Relaxed structures: BiSc2N3

Films of BiSc2N3 with (010) faces were cut to different thicknesses. Each has the bulk's composition, and bare surfaces. Indices refer to the conventional cell of the ordered crystal (Immm). The in-plane lattice was held at the bulk's, and all atoms relaxed.

The (010) surface of BiSc2N3 (Immm), 4.8 Å film, relaxed in PBE (VASP):
12
Lattice="10.1334 0 0 0 3.3064 0 0 0 15.4027" pbc="T T F"
Bi 0 1.653 6.34
N 1.946 0 6.601
N 8.187 0 6.601
Sc 3.424 1.653 6.749
Sc 6.71 1.653 6.749
N 5.067 0 6.794
N 0 1.653 8.609
Sc 1.643 0 8.654
Sc 8.49 0 8.654
N 3.121 1.653 8.802
N 7.013 1.653 8.802
Bi 5.067 0 9.063

The (010) surface of BiSc2N3 (Immm), 7.2 Å film, relaxed in PBE (VASP):
18
Lattice="10.1334 0 0 0 3.3064 0 0 0 17.8053" pbc="T T F"
N 5.067 0 6.487
Bi 0 1.653 6.461
N 1.905 0 6.691
N 8.228 0 6.691
Sc 3.403 1.653 6.679
Sc 6.73 1.653 6.679
Sc 1.674 0 8.903
Bi 5.067 0 8.903
Sc 8.46 0 8.903
N 0 1.653 8.903
N 3.191 1.653 8.903
N 6.942 1.653 8.903
N 1.905 0 11.115
N 8.228 0 11.115
Sc 3.403 1.653 11.126
Sc 6.73 1.653 11.126
N 5.067 0 11.319
Bi 0 1.653 11.345

The (010) surface of BiSc2N3 (Immm), 9.6 Å film, relaxed in PBE (VASP):
24
Lattice="10.1334 0 0 0 3.3064 0 0 0 20.208" pbc="T T F"
Bi 0 1.653 6.367
N 1.95 0 6.646
N 5.067 0 6.65
N 8.183 0 6.646
Sc 3.386 1.653 6.714
Sc 6.747 1.653 6.714
N 0 1.653 8.615
Sc 1.679 0 8.782
Sc 8.454 0 8.782
Bi 5.067 0 8.924
N 3.165 1.653 8.867
N 6.969 1.653 8.867
N 1.902 0 11.341
N 8.231 0 11.341
Bi 0 1.653 11.284
Sc 3.387 1.653 11.426
Sc 6.746 1.653 11.426
N 5.067 0 11.593
Sc 1.68 0 13.494
Sc 8.453 0 13.494
N 0 1.653 13.558
N 3.116 1.653 13.562
N 7.017 1.653 13.562
Bi 5.067 0 13.841
